Relaxed structures: In5NAs3Sb

Hydrostatic pressure was applied to In5NAs3Sb. The atoms and the lattice relaxed at each pressure.

In5NAs3Sb (R3m), relaxed in BEEF-vdW (VASP):
{"group": "R3m", "cell": {"a": 4.308, "c": 53.465}, "sites": [["As", "3a", 0, 0, 0.2043], ["As", "3a", 0, 0, 0.3922], ["As", "3a", 0, 0, 0.6058], ["In", "3a", 0, 0, 0.1547], ["In", "3a", 0, 0, 0.341], ["In", "3a", 0, 0, 0.5559], ["In", "3a", 0, 0, 0.7429], ["In", "3a", 0, 0, 0.9574], ["N", "3a", 0, 0, 0.9985], ["Sb", "3a", 0, 0, 0.7972]]}

In5NAs3Sb (R3m), at 0.5 GPa, relaxed in r2SCAN (our DFT code):
{"group": "R3m", "cell": {"a": 4.209, "c": 52.305}, "sites": [["As", "3a", 0, 0, 0.2043], ["As", "3a", 0, 0, 0.3919], ["As", "3a", 0, 0, 0.6058], ["In", "3a", 0, 0, 0.1546], ["In", "3a", 0, 0, 0.341], ["In", "3a", 0, 0, 0.556], ["In", "3a", 0, 0, 0.7428], ["In", "3a", 0, 0, 0.9577], ["N", "3a", 0, 0, 0.9989], ["Sb", "3a", 0, 0, 0.797]]}

In5NAs3Sb (R3m), at 0.5 GPa, relaxed in PBEsol (our DFT code):
{"group": "R3m", "cell": {"a": 4.185, "c": 52.199}, "sites": [["As", "3a", 0, 0, 0.3942], ["As", "3a", 0, 0, 0.6082], ["As", "3a", 0, 0, 0.7958], ["In", "3a", 0, 0, 0.0422], ["In", "3a", 0, 0, 0.2572], ["In", "3a", 0, 0, 0.4439], ["In", "3a", 0, 0, 0.6591], ["In", "3a", 0, 0, 0.8453], ["N", "3a", 0, 0, 0.0009], ["Sb", "3a", 0, 0, 0.2032]]}

In5NAs3Sb (R3m), at 0.5 GPa, relaxed in BEEF-vdW (VASP):
{"group": "R3m", "cell": {"a": 4.291, "c": 53.308}, "sites": [["As", "3a", 0, 0, 0.2043], ["As", "3a", 0, 0, 0.3921], ["As", "3a", 0, 0, 0.6058], ["In", "3a", 0, 0, 0.1547], ["In", "3a", 0, 0, 0.341], ["In", "3a", 0, 0, 0.556], ["In", "3a", 0, 0, 0.7429], ["In", "3a", 0, 0, 0.9575], ["N", "3a", 0, 0, 0.9986], ["Sb", "3a", 0, 0, 0.7971]]}

In5NAs3Sb (R3m), at 0.5 GPa, relaxed in HSE06 (our DFT code):
{"group": "R3m", "cell": {"a": 4.207, "c": 52.219}, "sites": [["As", "3a", 0, 0, 0.3942], ["As", "3a", 0, 0, 0.608], ["As", "3a", 0, 0, 0.7958], ["In", "3a", 0, 0, 0.0424], ["In", "3a", 0, 0, 0.257], ["In", "3a", 0, 0, 0.4442], ["In", "3a", 0, 0, 0.6588], ["In", "3a", 0, 0, 0.8456], ["N", "3a", 0, 0, 0.0012], ["Sb", "3a", 0, 0, 0.203]]}

In5NAs3Sb (R3m), at 1 GPa, relaxed in r2SCAN (our DFT code):
{"group": "R3m", "cell": {"a": 4.196, "c": 52.188}, "sites": [["As", "3a", 0, 0, 0.2042], ["As", "3a", 0, 0, 0.3919], ["As", "3a", 0, 0, 0.6058], ["In", "3a", 0, 0, 0.1546], ["In", "3a", 0, 0, 0.341], ["In", "3a", 0, 0, 0.556], ["In", "3a", 0, 0, 0.7428], ["In", "3a", 0, 0, 0.9577], ["N", "3a", 0, 0, 0.999], ["Sb", "3a", 0, 0, 0.7969]]}

In5NAs3Sb (R3m), at 1 GPa, relaxed in PBEsol (our DFT code):
{"group": "R3m", "cell": {"a": 4.171, "c": 52.09}, "sites": [["As", "3a", 0, 0, 0.2042], ["As", "3a", 0, 0, 0.3917], ["As", "3a", 0, 0, 0.6058], ["In", "3a", 0, 0, 0.1547], ["In", "3a", 0, 0, 0.3409], ["In", "3a", 0, 0, 0.5561], ["In", "3a", 0, 0, 0.7428], ["In", "3a", 0, 0, 0.9578], ["N", "3a", 0, 0, 0.9991], ["Sb", "3a", 0, 0, 0.7967]]}

In5NAs3Sb (R3m), at 1 GPa, relaxed in BEEF-vdW (VASP):
{"group": "R3m", "cell": {"a": 4.276, "c": 53.158}, "sites": [["As", "3a", 0, 0, 0.3942], ["As", "3a", 0, 0, 0.608], ["As", "3a", 0, 0, 0.7957], ["In", "3a", 0, 0, 0.0425], ["In", "3a", 0, 0, 0.2571], ["In", "3a", 0, 0, 0.444], ["In", "3a", 0, 0, 0.659], ["In", "3a", 0, 0, 0.8453], ["N", "3a", 0, 0, 0.0013], ["Sb", "3a", 0, 0, 0.2029]]}

In5NAs3Sb (R3m), at 1 GPa, relaxed in HSE06 (our DFT code):
{"group": "R3m", "cell": {"a": 4.194, "c": 52.111}, "sites": [["As", "3a", 0, 0, 0.3942], ["As", "3a", 0, 0, 0.608], ["As", "3a", 0, 0, 0.7958], ["In", "3a", 0, 0, 0.0423], ["In", "3a", 0, 0, 0.257], ["In", "3a", 0, 0, 0.4441], ["In", "3a", 0, 0, 0.6588], ["In", "3a", 0, 0, 0.8456], ["N", "3a", 0, 0, 0.0011], ["Sb", "3a", 0, 0, 0.203]]}

In5NAs3Sb (R3m), at 2 GPa, relaxed in r2SCAN (our DFT code):
{"group": "R3m", "cell": {"a": 4.173, "c": 51.979}, "sites": [["As", "3a", 0, 0, 0.3942], ["As", "3a", 0, 0, 0.6082], ["As", "3a", 0, 0, 0.7958], ["In", "3a", 0, 0, 0.0422], ["In", "3a", 0, 0, 0.2572], ["In", "3a", 0, 0, 0.444], ["In", "3a", 0, 0, 0.659], ["In", "3a", 0, 0, 0.8454], ["N", "3a", 0, 0, 0.0009], ["Sb", "3a", 0, 0, 0.2032]]}

In5NAs3Sb (R3m), at 2 GPa, relaxed in PBEsol (our DFT code):
{"group": "R3m", "cell": {"a": 4.147, "c": 51.883}, "sites": [["As", "3a", 0, 0, 0.3942], ["As", "3a", 0, 0, 0.6084], ["As", "3a", 0, 0, 0.7958], ["In", "3a", 0, 0, 0.0421], ["In", "3a", 0, 0, 0.2572], ["In", "3a", 0, 0, 0.4438], ["In", "3a", 0, 0, 0.6592], ["In", "3a", 0, 0, 0.8453], ["N", "3a", 0, 0, 0.0007], ["Sb", "3a", 0, 0, 0.2034]]}

In5NAs3Sb (R3m), at 2 GPa, relaxed in BEEF-vdW (VASP):
{"group": "R3m", "cell": {"a": 4.246, "c": 52.89}, "sites": [["As", "3a", 0, 0, 0.2043], ["As", "3a", 0, 0, 0.3919], ["As", "3a", 0, 0, 0.6058], ["In", "3a", 0, 0, 0.1547], ["In", "3a", 0, 0, 0.341], ["In", "3a", 0, 0, 0.556], ["In", "3a", 0, 0, 0.7429], ["In", "3a", 0, 0, 0.9577], ["N", "3a", 0, 0, 0.9989], ["Sb", "3a", 0, 0, 0.7969]]}

In5NAs3Sb (R3m), at 2 GPa, relaxed in HSE06 (our DFT code):
{"group": "R3m", "cell": {"a": 4.171, "c": 51.91}, "sites": [["As", "3a", 0, 0, 0.3942], ["As", "3a", 0, 0, 0.6081], ["As", "3a", 0, 0, 0.7959], ["In", "3a", 0, 0, 0.0422], ["In", "3a", 0, 0, 0.257], ["In", "3a", 0, 0, 0.4441], ["In", "3a", 0, 0, 0.6588], ["In", "3a", 0, 0, 0.8455], ["N", "3a", 0, 0, 0.001], ["Sb", "3a", 0, 0, 0.2032]]}
